Relaxed structures: MgMnF4

In MgMnF4, one F atom in 24 (next to 1 Mg and 2 Mn) was replaced by O, Cl or Br. All runs used one cell of 36 atoms, in which the atoms and the lattice relaxed.

MgMnF4 (P21/c), spin-polarized, relaxed in HSE06:
{"group": "P2_1/c", "cell": {"a": 5.713, "b": 4.797, "c": 5.699, "beta": 111.97}, "sites": [["F", "4e", 0.1381, 0.7061, 0.8331], ["F", "4e", 0.337, 0.1798, 0.1356], ["Mg", "2a", 0, 0, 0], ["Mn", "2d", 0.5, 0, 0.5]]}

MgMnF4 (P21/c), spin-polarized, relaxed in PBEsol:
{"group": "P2_1/c", "cell": {"a": 5.692, "b": 4.771, "c": 5.677, "beta": 111.96}, "sites": [["F", "4e", 0.1389, 0.7051, 0.8343], ["F", "4e", 0.3393, 0.1822, 0.1374], ["Mg", "2a", 0, 0, 0], ["Mn", "2d", 0.5, 0, 0.5]]}

MgMnF4 (P21/c), spin-polarized, relaxed in r2SCAN:
{"group": "P2_1/c", "cell": {"a": 5.676, "b": 4.777, "c": 5.663, "beta": 111.67}, "sites": [["F", "4e", 0.1371, 0.7057, 0.8333], ["F", "4e", 0.3385, 0.1786, 0.1343], ["Mg", "2a", 0, 0, 0], ["Mn", "2d", 0.5, 0, 0.5]]}

O substituting for F (next to 1 Mg and 2 Mn) in MgMnF4 (P21/c), 1 in 24, spin-polarized, relaxed in HSE06:
36
Lattice="2.1729 4.758 -5.2318 5.7089 -4.7508 -0.034 -3.5807 -4.7974 -5.2452" pbc="T T T"
Mn 1.463 -2.401 -10.474
F 0.222 -0.883 -9.773
F 4.351 -3.809 -8.777
F 1.617 -3.275 -8.561
Mn 0.372 -4.795 -7.874
Mn 0.347 0.02 -7.862
Mg 3.268 -2.383 -7.82
F -0.884 -1.532 -7.188
F 2.067 -5.787 -7.018
F 2.038 -0.985 -6.988
O 4.923 -1.627 -6.936
F -2.406 -3.391 -6.158
F 3.306 -3.409 -6.052
F 3.317 1.394 -6.097
F 0.52 -3.933 -5.961
F 0.489 0.9 -5.91
Mn 5.002 -2.346 -5.355
Mn -0.702 -2.395 -5.269
Mg 2.164 -0.013 -5.256
Mg 2.142 -4.802 -5.232
F 3.821 -0.931 -4.555
F 3.759 -5.682 -4.525
F 6.688 -1.384 -4.475
F 0.991 -6.174 -4.353
F 1.023 -1.418 -4.399
F 5.102 -3.176 -3.57
F 2.204 -3.822 -3.474
F 2.238 0.972 -3.517
F -0.554 -3.25 -3.339
Mg 6.768 -2.376 -2.702
Mn 3.831 -4.901 -2.564
Mg 1.086 -2.388 -2.633
F 2.715 -1.513 -1.924
F -0.019 -0.944 -1.787
F 4.137 -3.81 -0.786
Mg 0.016 0.024 -0.033

O substituting for F (next to 1 Mg and 2 Mn) in MgMnF4 (P21/c), 1 in 24, spin-polarized, relaxed in PBEsol:
36
Lattice="2.1582 4.7195 -5.2004 5.6876 -4.7189 -0.0326 -3.5759 -4.7739 -5.2358" pbc="T T T"
F 0.222 -0.902 -9.724
F 4.337 -3.784 -8.736
F 1.592 -3.279 -8.544
Mn 0.362 -4.773 -7.849
Mg 3.242 -2.378 -7.788
Mn 0.333 0.002 -7.829
F -0.888 -1.521 -7.151
F 2.037 -5.764 -6.993
F 2.021 -0.982 -6.967
O 4.907 -1.589 -6.902
F -2.401 -3.378 -6.129
F 3.273 -3.399 -6.053
F 3.303 1.383 -6.061
F 0.496 -3.904 -5.952
F 0.476 0.909 -5.9
Mn -0.711 -2.387 -5.251
Mn 4.984 -2.332 -5.322
Mn -0.712 -7.118 -5.238
Mg 2.128 -4.777 -5.219
Mg 2.15 -0.018 -5.232
F 3.748 -5.661 -4.49
F 3.81 -0.945 -4.525
F 0.974 -6.142 -4.35
F 1.009 -1.421 -4.392
F 6.678 -1.37 -4.427
F 5.067 -3.188 -3.55
F 2.199 -3.808 -3.456
F 2.229 0.953 -3.491
F -0.566 -3.247 -3.336
Mg 6.729 -2.373 -2.683
Mg 1.077 -2.376 -2.627
Mn 3.792 -4.897 -2.538
F 2.706 -1.488 -1.91
F -0.032 -0.933 -1.79
F 4.113 -3.773 -0.803
Mg 0.016 0.022 -0.028

O substituting for F (next to 1 Mg and 2 Mn) in MgMnF4 (P21/c), 1 in 24, spin-polarized, relaxed in r2SCAN:
36
Lattice="2.145 4.7258 -5.2015 5.6799 -4.7266 -0.0227 -3.5729 -4.7729 -5.238" pbc="T T T"
Mn 1.429 -2.397 -10.431
F 0.202 -0.886 -9.736
F 4.304 -3.792 -8.733
F 1.582 -3.262 -8.521
Mn 0.348 -4.771 -7.846
Mg 3.232 -2.374 -7.785
Mn 0.323 0.011 -7.828
F -0.895 -1.533 -7.17
F 2.037 -5.767 -6.987
F 2.013 -0.989 -6.957
O 4.896 -1.61 -6.908
F -2.408 -3.38 -6.137
F 3.281 1.379 -6.064
F 3.267 -3.397 -6.037
F 0.494 -3.918 -5.935
F 0.467 0.886 -5.882
Mn -0.711 -2.386 -5.253
Mn 4.964 -2.337 -5.322
Mg 2.118 -4.781 -5.214
Mg 2.139 -0.019 -5.23
F 3.738 -5.651 -4.508
F 3.79 -0.93 -4.527
F 1.007 -1.416 -4.38
F 6.646 -1.381 -4.429
F 0.977 -6.142 -4.339
F 2.184 -3.802 -3.463
F 5.049 -3.182 -3.529
F 2.209 0.962 -3.496
F -0.565 -3.234 -3.324
Mg 6.717 -2.375 -2.672
Mn 3.815 -4.866 -2.555
Mg 1.074 -2.378 -2.622
F 2.703 -1.51 -1.917
F -0.017 -0.937 -1.781
F 4.113 -3.786 -0.775
Mg 0.014 0.021 -0.028

Cl substituting for F (next to 1 Mg and 2 Mn) in MgMnF4 (P21/c), 1 in 24, spin-polarized, relaxed in HSE06:
36
Lattice="2.2119 4.9142 -5.3413 5.7162 -4.7924 0.0306 -3.6727 -4.8722 -5.292" pbc="T T T"
F 0.187 -0.784 -9.897
F 4.206 -3.875 -8.826
F 1.402 -3.29 -8.722
Mg 2.986 -2.479 -7.974
Mg -2.479 -2.336 -7.95
Mn 0.314 0.111 -7.963
Cl 5.097 -1.563 -7.38
F -0.846 -1.517 -7.248
F 2.028 -5.755 -7.053
F 2.009 -0.959 -7.093
F 3.174 -3.349 -6.162
F 3.294 1.49 -6.209
F -2.47 -3.351 -6.147
F 0.431 -3.971 -6.004
F 0.476 0.822 -5.961
Mg 2.07 -4.831 -5.258
Mn -0.742 -2.382 -5.29
Mg 2.148 0.02 -5.307
Mn 5.018 2.509 -5.338
Mn 4.976 -2.414 -5.201
F 3.834 -5.527 -4.644
F 3.759 -0.847 -4.548
F 0.865 -6.301 -4.4
F 0.987 -1.421 -4.412
F 6.783 -1.35 -4.445
F 2.227 -3.784 -3.537
F 2.226 1.023 -3.529
F -0.573 -3.326 -3.373
F 5.243 -3.087 -3.288
Mn 4.069 -4.591 -2.701
Mg 1.05 -2.414 -2.646
Mn 3.907 0.019 -2.619
F 2.727 -1.576 -1.932
F 0.044 -0.89 -1.803
F 4.125 -3.867 -0.714
Mg 0.003 -0.001 -0.012

Cl substituting for F (next to 1 Mg and 2 Mn) in MgMnF4 (P21/c), 1 in 24, spin-polarized, relaxed in PBEsol:
36
Lattice="2.198 4.8722 -5.3107 5.6969 -4.7607 0.0288 -3.6574 -4.8383 -5.272" pbc="T T T"
F 0.194 -0.796 -9.839
F 4.198 -3.852 -8.775
F 1.387 -3.287 -8.696
Mg 2.974 -2.466 -7.938
Mg -2.466 -2.324 -7.92
Mn 0.308 0.108 -7.923
Cl 5.085 -1.537 -7.311
F -0.83 -1.502 -7.207
F 1.998 -0.95 -7.067
F 2.018 -5.718 -7.032
F 3.278 1.476 -6.169
F -2.458 -3.331 -6.118
F 3.159 -3.331 -6.126
F 0.418 -3.94 -5.986
F 0.457 0.816 -5.938
Mn -0.741 -2.371 -5.268
Mg 2.139 0.014 -5.282
Mn 4.996 2.487 -5.309
Mg 2.06 -4.808 -5.233
Mn 4.945 -2.412 -5.181
F 3.83 -5.508 -4.619
F 3.75 -0.866 -4.51
F 0.87 -6.26 -4.382
F 0.98 -1.421 -4.402
F 6.754 -1.349 -4.434
F 2.219 -3.765 -3.515
F 2.222 1.008 -3.508
F -0.583 -3.314 -3.365
F 5.22 -3.089 -3.283
Mn 4.045 -4.57 -2.692
Mg 1.043 -2.398 -2.634
Mn 3.893 0.013 -2.604
F 2.72 -1.551 -1.913
F 0.042 -0.875 -1.808
F 4.107 -3.816 -0.725
Mg 0.005 0.004 -0.016

Cl substituting for F (next to 1 Mg and 2 Mn) in MgMnF4 (P21/c), 1 in 24, spin-polarized, relaxed in r2SCAN:
36
Lattice="2.1796 4.8863 -5.3052 5.6787 -4.7696 0.0454 -3.6632 -4.8498 -5.2794" pbc="T T T"
F 0.167 -0.775 -9.852
F 4.129 -3.874 -8.764
F 1.348 -3.267 -8.669
Mg 2.94 -2.465 -7.927
Mg -2.482 -2.325 -7.924
Mn 0.281 0.115 -7.919
Cl 5.07 -1.583 -7.335
F -0.843 -1.521 -7.224
F 1.98 -0.948 -7.056
F 2.007 -5.72 -7.02
F 3.24 1.483 -6.164
F -2.482 -3.334 -6.12
F 3.116 -3.327 -6.116
F 0.395 -3.963 -5.967
F 0.431 0.798 -5.912
Mn -0.751 -2.371 -5.267
Mg 2.116 0.019 -5.274
Mn 4.964 2.495 -5.293
Mg 2.038 -4.813 -5.226
Mn 4.909 -2.418 -5.157
F 3.814 -5.488 -4.627
F 3.732 -0.839 -4.521
F 0.86 -6.275 -4.379
F 0.979 -1.421 -4.391
F 6.73 -1.356 -4.42
F 2.202 -3.774 -3.509
F 2.192 1.012 -3.502
F -0.574 -3.321 -3.36
F 5.186 -3.058 -3.238
Mn 4.033 -4.574 -2.678
Mg 1.038 -2.404 -2.632
Mn 3.874 0.016 -2.592
F 2.716 -1.578 -1.922
F 0.054 -0.874 -1.806
F 4.083 -3.851 -0.695
Mg 0.003 0.002 -0.016

Br substituting for F (next to 1 Mg and 2 Mn) in MgMnF4 (P21/c), 1 in 24, spin-polarized, relaxed in HSE06:
36
Lattice="2.241 4.9546 -5.3645 5.7253 -4.793 0.0392 -3.7042 -4.8937 -5.2909" pbc="T T T"
F 0.181 -0.753 -9.909
F 4.146 -3.912 -8.831
F 1.354 -3.287 -8.747
Mg 2.924 -2.491 -7.984
Mg -2.468 -2.314 -7.957
Mn 0.313 0.149 -7.976
Br 5.204 -1.613 -7.475
F -0.833 -1.505 -7.262
F 2.027 -5.739 -7.056
F 2.005 -0.939 -7.108
F 3.142 -3.323 -6.161
F 3.31 1.525 -6.227
F -2.478 -3.33 -6.136
F 0.419 -3.969 -6.014
F 0.47 0.804 -5.94
Mn 5.035 2.555 -5.357
Mg 2.233 4.943 -5.372
Mg 2.058 -4.83 -5.256
Mn -0.746 -2.368 -5.291
Mg 2.157 0.032 -5.312
Mn 4.972 -2.421 -5.177
F 3.863 -5.472 -4.678
F 3.767 -0.839 -4.551
F 6.816 -1.344 -4.464
F 0.819 -6.324 -4.401
F 0.992 -1.422 -4.411
F 2.244 -3.773 -3.537
F 2.239 1.036 -3.531
F -0.534 -3.381 -3.397
F 5.284 -3.035 -3.263
Mn 4.098 -4.515 -2.705
Mg 1.05 -2.415 -2.647
Mn 3.913 0.03 -2.617
F 2.743 -1.585 -1.935
F 0.082 -0.859 -1.808
F 4.136 -3.855 -0.706

Br substituting for F (next to 1 Mg and 2 Mn) in MgMnF4 (P21/c), 1 in 24, spin-polarized, relaxed in PBEsol:
36
Lattice="2.2198 4.9085 -5.327 5.7032 -4.7622 0.0394 -3.6879 -4.8595 -5.2722" pbc="T T T"
F 0.187 -0.76 -9.847
F 4.118 -3.903 -8.768
F 1.328 -3.278 -8.715
Mg 2.906 -2.476 -7.943
Mg -2.456 -2.299 -7.926
Mn 0.296 0.153 -7.928
Br 5.21 -1.625 -7.411
F -0.813 -1.495 -7.22
F 1.996 -0.922 -7.08
F 2.018 -5.696 -7.035
F 3.28 1.511 -6.177
F -2.478 -3.301 -6.097
F 3.116 -3.297 -6.113
F 0.397 -3.944 -5.994
F 0.437 0.781 -5.9
Mn -0.747 -2.356 -5.266
Mg 2.143 0.024 -5.282
Mn 5.002 2.532 -5.319
Mg 2.04 -4.811 -5.227
Mn 4.922 -2.434 -5.148
F 3.857 -5.448 -4.656
F 6.783 -1.353 -4.453
F 3.76 -0.852 -4.517
F 0.831 -6.287 -4.385
F 0.99 -1.433 -4.403
F 2.228 -3.765 -3.506
F 2.227 1.012 -3.5
F -0.536 -3.378 -3.395
F 5.25 -3.028 -3.242
Mn 4.063 -4.49 -2.692
Mg 1.041 -2.398 -2.632
Mn 3.896 0.021 -2.6
F 2.742 -1.571 -1.92
F 0.089 -0.835 -1.818
F 4.103 -3.814 -0.711
Mg 5.698 -4.765 0.025

Br substituting for F (next to 1 Mg and 2 Mn) in MgMnF4 (P21/c), 1 in 24, spin-polarized, relaxed in r2SCAN:
36
Lattice="2.2056 4.9238 -5.3242 5.6871 -4.7689 0.0554 -3.6955 -4.8702 -5.2783" pbc="T T T"
F 0.16 -0.742 -9.861
F 4.061 -3.915 -8.758
F 1.294 -3.263 -8.692
Mg 2.874 -2.478 -7.934
Mg -2.473 -2.299 -7.93
Mn 0.277 0.153 -7.928
Br 5.168 -1.631 -7.422
F -0.83 -1.511 -7.235
F 1.972 -0.927 -7.067
F 2.008 -5.697 -7.02
F 3.248 1.516 -6.177
F -2.499 -3.309 -6.101
F 3.079 -3.297 -6.108
F 0.38 -3.962 -5.976
F 0.419 0.776 -5.884
Mn -0.757 -2.358 -5.266
Mg 2.122 0.03 -5.275
Mn 4.976 2.537 -5.308
Mg 2.022 -4.813 -5.218
Mn 4.894 -2.434 -5.128
F 3.844 -5.429 -4.662
F 3.738 -0.829 -4.523
F 0.815 -6.296 -4.381
F 0.984 -1.427 -4.391
F 6.762 -1.352 -4.439
F 2.222 -3.764 -3.506
F 2.198 1.021 -3.497
F -0.525 -3.388 -3.388
F 5.22 -2.991 -3.203
Mn 4.07 -4.499 -2.682
Mg 1.04 -2.407 -2.631
Mn 3.88 0.024 -2.589
F 2.734 -1.591 -1.925
F 0.098 -0.84 -1.815
F 4.091 -3.84 -0.686
Mg 5.681 -4.773 0.043
